Relaxed structures: PbHgSe2

In PbHgSe2 at 4 GPa, every Se atom was replaced by S or Te. Each began in the structure of PbHgSe2, and the atoms and the lattice relaxed at 4 GPa within its symmetry.

PbHgSe2 (Amm2), at 4 GPa, relaxed in LDA (SIESTA):
{"group": "Amm2", "cell": {"a": 4.312, "b": 3.832, "c": 11.254}, "sites": [["Hg", "2a", 0, 0, 0.3696], ["Pb", "2b", 0.5, 0, 0.6142], ["Se", "2a", 0, 0, 0.1329], ["Se", "2b", 0.5, 0, 0.8833]]}

PbHgS2 (Amm2), at 4 GPa, relaxed in r2SCAN+rVV10 (VASP):
{"group": "Amm2", "cell": {"a": 4.157, "b": 3.77, "c": 11.195}, "sites": [["Hg", "2a", 0, 0, 0.3633], ["Pb", "2b", 0.5, 0, 0.6213], ["S", "2a", 0, 0, 0.1334], ["S", "2b", 0.5, 0, 0.8819]]}

PbHgS2 (Amm2), at 4 GPa, relaxed in rev-vdW-DF2 (VASP):
{"group": "Amm2", "cell": {"a": 4.207, "b": 3.761, "c": 11.122}, "sites": [["Hg", "2a", 0, 0, 0.3636], ["Pb", "2b", 0.5, 0, 0.6198], ["S", "2a", 0, 0, 0.1314], ["S", "2b", 0.5, 0, 0.8852]]}

PbHgS2 (Amm2), at 4 GPa, relaxed in LDA (SIESTA):
{"group": "Amm2", "cell": {"a": 4.169, "b": 3.692, "c": 10.859}, "sites": [["Hg", "2a", 0, 0, 0.3673], ["Pb", "2b", 0.5, 0, 0.6164], ["S", "2a", 0, 0, 0.1319], ["S", "2b", 0.5, 0, 0.8844]]}

PbHgTe2 (Amm2), at 4 GPa, relaxed in r2SCAN+rVV10 (VASP):
{"group": "Amm2", "cell": {"a": 4.509, "b": 4.125, "c": 12.354}, "sites": [["Hg", "2a", 0, 0, 0.3576], ["Pb", "2b", 0.5, 0, 0.6382], ["Te", "2a", 0, 0, 0.1201], ["Te", "2b", 0.5, 0, 0.8841]]}

PbHgTe2 (Amm2), at 4 GPa, relaxed in rev-vdW-DF2 (VASP):
{"group": "Amm2", "cell": {"a": 4.55, "b": 4.117, "c": 12.255}, "sites": [["Hg", "2a", 0, 0, 0.3567], ["Pb", "2b", 0.5, 0, 0.6393], ["Te", "2a", 0, 0, 0.1157], ["Te", "2b", 0.5, 0, 0.8883]]}
